Relaxed structures: CuInSn

In CuInSn, every Cu atom was replaced by Ni, Ag or Au. Each began in the structure of CuInSn, and the atoms and the lattice relaxed within its symmetry.

AgInSn (Cm), held on the lattice of CuInSn, relaxed in PBEsol (VASP):
{"group": "Cm", "cell": {"a": 6.152, "b": 3.33, "c": 6.071, "beta": 91.61}, "sites": [["Ag", "2a", 0.3327, 0, 0.3345], ["In", "2a", 0.1677, 0.5, 0.6478], ["Sn", "2a", 0.4996, 0.5, 0.0177]]}
